Relaxed structures: HfMoO5

Hydrostatic pressure was applied to HfMoO5. The atoms and the lattice relaxed at each pressure.

HfMoO5 (I4mm), unstable to distortion according to a learned potential, relaxed in PBEsol:
{"group": "I4mm", "cell": {"a": 5.258, "c": 9.646}, "sites": [["Hf", "2a", 0, 0, 0.8044], ["Mo", "2a", 0, 0, 0.197], ["O", "2a", 0, 0, 0.0097], ["O", "8c", 0.2397, 0.2397, 0.2472]]}

HfMoO5 (I4mm), at 2.5 GPa, relaxed in PBEsol:
{"group": "I4mm", "cell": {"a": 5.243, "c": 9.519}, "sites": [["Hf", "2a", 0, 0, 0.8029], ["Mo", "2a", 0, 0, 0.1976], ["O", "2a", 0, 0, 0.009], ["O", "8c", 0.2396, 0.2396, 0.2476]]}

HfMoO5 (I4mm), at 5 GPa, relaxed in PBEsol:
{"group": "I4mm", "cell": {"a": 5.233, "c": 9.38}, "sites": [["Hf", "2a", 0, 0, 0.8007], ["Mo", "2a", 0, 0, 0.1983], ["O", "2a", 0, 0, 0.008], ["O", "8c", 0.2394, 0.2394, 0.2483]]}

HfMoO5 (I4mm), at 7.5 GPa, relaxed in PBEsol:
{"group": "I4mm", "cell": {"a": 5.231, "c": 9.207}, "sites": [["Hf", "2a", 0, 0, 0.7971], ["Mo", "2a", 0, 0, 0.1992], ["O", "2a", 0, 0, 0.0065], ["O", "8c", 0.2389, 0.2389, 0.2493]]}
